Relaxed structures: LiSr4TaNb2O12

In LiSr4TaNb2O12, every Sr atom was replaced by Ca or Ba. Each began in the structure of LiSr4TaNb2O12, and the atoms and the lattice relaxed within its symmetry.

LiCa4TaNb2O12 (I4/mmm), unstable to distortion according to a learned potential, relaxed in PBEsol (Quantum ESPRESSO):
{"group": "I4/mmm", "cell": {"a": 7.9, "c": 7.914}, "sites": [["Ca", "8f", 0.25, 0.25, 0.25], ["Li", "2a", 0, 0, 0], ["Nb", "4c", 0, 0.5, 0], ["O", "4d", 0, 0.5, 0.25], ["O", "4e", 0, 0, 0.2577], ["O", "8i", 0, 0.2591, 0], ["O", "8j", 0, 0.2498, 0.5], ["Ta", "2b", 0, 0, 0.5]]}

LiCa4TaNb2O12 (I4/mmm), unstable to distortion according to a learned potential, relaxed in r2SCAN (VASP):
{"group": "I4/mmm", "cell": {"a": 7.928, "c": 7.946}, "sites": [["Ca", "8f", 0.25, 0.25, 0.25], ["Li", "2a", 0, 0, 0], ["Nb", "4c", 0, 0.5, 0], ["O", "4d", 0, 0.5, 0.25], ["O", "4e", 0, 0, 0.2586], ["O", "8i", 0, 0.26, 0], ["O", "8j", 0, 0.2497, 0.5], ["Ta", "2b", 0, 0, 0.5]]}

LiBa4TaNb2O12 (I4/mmm), unstable to distortion according to a learned potential, relaxed in PBEsol (Quantum ESPRESSO):
{"group": "I4/mmm", "cell": {"a": 8.175, "c": 8.195}, "sites": [["Ba", "8f", 0.25, 0.25, 0.25], ["Li", "2a", 0, 0, 0], ["Nb", "4c", 0, 0.5, 0], ["O", "4d", 0, 0.5, 0.25], ["O", "4e", 0, 0, 0.2655], ["O", "8i", 0, 0.267, 0], ["O", "8j", 0, 0.2494, 0.5], ["Ta", "2b", 0, 0, 0.5]]}

LiBa4TaNb2O12 (I4/mmm), unstable to distortion according to a learned potential, relaxed in r2SCAN (VASP):
{"group": "I4/mmm", "cell": {"a": 8.214, "c": 8.238}, "sites": [["Ba", "8f", 0.25, 0.25, 0.25], ["Li", "2a", 0, 0, 0], ["Nb", "4c", 0, 0.5, 0], ["O", "4d", 0, 0.5, 0.25], ["O", "4e", 0, 0, 0.2667], ["O", "8i", 0, 0.268, 0], ["O", "8j", 0, 0.2492, 0.5], ["Ta", "2b", 0, 0, 0.5]]}

LiBa4TaNb2O12 (I4/mmm), held on the lattice of LiSr4TaNb2O12, relaxed in HSE06 (VASP):
{"group": "I4/mmm", "cell": {"a": 8.029, "c": 8.045}, "sites": [["Ba", "8f", 0.25, 0.25, 0.25], ["Li", "2a", 0, 0, 0], ["Nb", "4c", 0, 0.5, 0], ["O", "4d", 0, 0.5, 0.25], ["O", "4e", 0, 0, 0.2633], ["O", "8i", 0, 0.2653, 0], ["O", "8j", 0, 0.2498, 0.5], ["Ta", "2b", 0, 0, 0.5]]}

LiBa4TaNb2O12 (I4/mmm), held on the lattice of LiSr4TaNb2O12, relaxed in PBEsol (Quantum ESPRESSO):
{"group": "I4/mmm", "cell": {"a": 8.004, "c": 8.02}, "sites": [["Ba", "8f", 0.25, 0.25, 0.25], ["Li", "2a", 0, 0, 0], ["Nb", "4c", 0, 0.5, 0], ["O", "4d", 0, 0.5, 0.25], ["O", "4e", 0, 0, 0.2613], ["O", "8i", 0, 0.2627, 0], ["O", "8j", 0, 0.2496, 0.5], ["Ta", "2b", 0, 0, 0.5]]}

LiBa4TaNb2O12 (I4/mmm), held on the lattice of LiSr4TaNb2O12, relaxed in r2SCAN (VASP):
{"group": "I4/mmm", "cell": {"a": 8.042, "c": 8.063}, "sites": [["Ba", "8f", 0.25, 0.25, 0.25], ["Li", "2a", 0, 0, 0], ["Nb", "4c", 0, 0.5, 0], ["O", "4d", 0, 0.5, 0.25], ["O", "4e", 0, 0, 0.2625], ["O", "8i", 0, 0.2638, 0], ["O", "8j", 0, 0.2495, 0.5], ["Ta", "2b", 0, 0, 0.5]]}
